Relaxed structures: CsCu3O2

In CsCu3O2, every Cu atom was replaced by Li, Ag or Au. Each began in the structure of CsCu3O2, and the atoms and the lattice relaxed within its symmetry.

CsCu3O2 (P-3m1), relaxed in PBE (VASP) (doubtful):
{"group": "P-3m1", "cell": {"a": 5.213, "c": 5.737}, "sites": [["Cs", "1b", 0, 0, 0.5], ["Cu", "3e", 0, 0.5, 0], ["O", "2d", "1/3", "2/3", 0.1909]]}

CsCu3O2 (P-3m1), relaxed in PBE+U (GPAW):
{"group": "P-3m1", "cell": {"a": 5.229, "c": 5.645}, "sites": [["Cs", "1b", 0, 0, 0.5], ["Cu", "3e", 0, 0.5, 0], ["O", "2d", "1/3", "2/3", 0.1955]]}

CsCu3O2 (P-3m1), relaxed in PBEsol+U (SIESTA):
{"group": "P-3m1", "cell": {"a": 5.09, "c": 5.434}, "sites": [["Cs", "1b", 0, 0, 0.5], ["Cu", "3e", 0, 0.5, 0], ["O", "2d", "1/3", "2/3", 0.2083]]}

CsAu3O2 (P-3m1), relaxed in PBE+U (GPAW):
{"group": "P-3m1", "cell": {"a": 6.158, "c": 5.259}, "sites": [["Au", "3e", 0, 0.5, 0], ["Cs", "1b", 0, 0, 0.5], ["O", "2d", "1/3", "2/3", 0.2012]]}

CsAu3O2 (P-3m1), relaxed in PBEsol+U (SIESTA) (doubtful: it relaxed to a cell whose proportions differ from the given one's by over 8%):
{"group": "P-3m1", "cell": {"a": 5.968, "c": 4.643}, "sites": [["Au", "3e", 0, 0.5, 0], ["Cs", "1b", 0, 0, 0.5], ["O", "2d", "1/3", "2/3", 0.2403]]}
